Relaxed structures: Sc4CdPb

Films of Sc4CdPb with (11-20) faces were cut to different thicknesses. Each has the bulk's composition, and bare surfaces. The in-plane lattice was held at the bulk's, and all atoms relaxed.

The (11-20) surface of Sc4CdPb (P-6m2), 5.0 Å film, relaxed in PBEsol (Quantum ESPRESSO):
12
Lattice="6.1845 0 0 0 8.6719 0 0 0 15.5053" pbc="T T F"
Sc 3.092 4.114 6.226
Sc 0 1.584 6.28
Pb 0 4.584 6.446
Cd 3.092 1.207 6.694
Sc 1.527 7.263 6.816
Sc 4.658 7.263 6.816
Sc 1.527 2.927 8.689
Sc 4.658 2.927 8.689
Cd 3.092 5.543 8.811
Pb 0 0.248 9.059
Sc 0 5.92 9.225
Sc 3.092 8.45 9.28

The (11-20) surface of Sc4CdPb (P-6m2), 7.5 Å film, relaxed in PBEsol (Quantum ESPRESSO):
18
Lattice="6.1845 0 0 0 8.6719 0 0 0 18.0106" pbc="T T F"
Sc 0 1.528 6.386
Pb 0 4.485 6.405
Sc 3.092 4.263 6.503
Cd 3.092 1.295 6.576
Sc 1.545 7.261 6.58
Sc 4.639 7.261 6.58
Pb 0 0.085 9.005
Sc 1.564 2.849 9.005
Sc 4.621 2.849 9.005
Cd 3.092 5.695 9.005
Sc 0 5.845 9.005
Sc 3.092 8.538 9.005
Cd 3.092 1.295 11.435
Sc 1.545 7.261 11.431
Sc 4.639 7.261 11.431
Sc 3.092 4.263 11.508
Sc 0 1.528 11.625
Pb 0 4.485 11.606

The (11-20) surface of Sc4CdPb (P-6m2), 10.0 Å film, relaxed in PBEsol (Quantum ESPRESSO):
24
Lattice="6.1845 0 0 0 8.6719 0 0 0 20.5159" pbc="T T F"
Sc 0 1.534 6.33
Pb 0 4.515 6.385
Sc 3.092 4.325 6.459
Cd 3.092 1.293 6.643
Sc 1.549 7.283 6.59
Sc 4.635 7.283 6.59
Sc 1.557 2.838 8.865
Sc 4.628 2.838 8.865
Pb 0 0.026 8.969
Cd 3.092 5.734 8.971
Sc 0 5.806 9.042
Sc 3.092 8.556 9.162
Sc 3.092 4.22 11.354
Cd 3.092 1.398 11.545
Sc 0 1.47 11.474
Pb 0 4.362 11.546
Sc 1.557 7.174 11.651
Sc 4.628 7.174 11.651
Sc 1.549 2.947 13.926
Sc 4.635 2.947 13.926
Cd 3.092 5.629 13.873
Pb 0 0.179 14.131
Sc 3.092 8.661 14.057
Sc 0 5.87 14.186
